Tetragonal Rb2KVF7 from first principles

The starting structure is that of Rb3NiF7 (P4/mbm), with Ni replaced by V, and the Rb on one of its sites replaced by K.

VASP relaxed the atoms and the lattice in PBE+U, with PBE PAW potentials (F, K_sv, V_pv, Rb_sv), a 520 eV cutoff, Gaussian smearing of 0.05 eV, U = 3.25 eV on V d and 3×3×4 k-points along the computed cell's own vectors. r2SCAN was run once at that geometry, with no U, from the same starting spins. The spins are collinear and spin–orbit coupling is left out, so no moment has an orbital part. An atom's moment is the part within a sphere round it, so the atoms' moments needn't add up to the cell's. In a test, such moments on V to Ni lay typically 0.2 to 0.4 μB from measured ordered moments. In a test, a search of spin orders like the one below ended with antiparallel spins for three in four known antiferromagnets, and with parallel ones for seven in eight ferromagnets.

Computing times, on virtual CPUs of a shared server
Method | k-points | Work | Runs | Total CPU time
PBE+U (VASP) | 3×3×4 | 1 cell of 22 atoms, relaxed | 4 | 84 min
r2SCAN (VASP) | 3×3×4 | 1 cell of 22 atoms, fixed geometry | 1 | 68 min
A total includes any relaxation, mostly from another method's geometry, and further runs for band edges, spin states, other properties or references, whose cells and meshes can differ.

A machine-learned potential finds that the relaxed structure, once disturbed, distorts and gains about 14 meV per atom or more. The PBE+U formation energy is against the pure elements, each relaxed by the same method but with no U on V. It includes the fitted corrections of Wang et al. (2021) that the Materials Project uses: −0.462 eV for each F and −1.700 eV for each V. In a test on known compounds, such values lay typically 0.05 eV per atom from measured enthalpies, and over 0.18 in one case of ten. It doesn't show whether the crystal is stable against other compounds.

Property | Method and value
Net spin moment of the 22-atom cell | PBE+U gives 2.00 μB, r2SCAN gives 2.01 μB
Formation energy | PBE+U gives −3.113 eV/atom
Volume | PBE+U gives 18.44 Å³ per atom

In PBE+U the state given has parallel spins, and a gap at the computed k-points. Its spins started with sizes of 3 μB on V. The crystal was first relaxed from a start with parallel spins, and one other pattern of signs was then tried at that geometry. The first state is the one given. The other had antiparallel spins that cancel, and lay within 1 meV per atom of V of it, above or below. So small a difference leaves the true order open. The relaxation kept the symmetry of the atoms and their starting spins. Any distortions of under 0.02 Å were then averaged out.

The crystal is tetragonal, P4/mbm (No. 127), with a = 8.274 Å, c = 5.924 Å. These and the sites are of the conventional cell, and the computed one has 22 atoms.

Element | Site | Position | Spin moment in PBE+U (μB) | Spin moment in r2SCAN (μB)
F | 8k | 0.1129, 0.3871, 0.2236 | −0.01 | −0.01
F | 2b | 0, 0, 1/2 | 0.00 | 0.00
F | 4g | 0.3377, 0.1623, 0 | 0.01 | 0.01
K | 2a | 0, 0, 0 | 0.00 | 0.00
V | 2d | 0, 1/2, 0 | 0.98 | 0.96
Rb | 4h | 0.3076, 0.1924, 1/2 | 0.00 | 0.00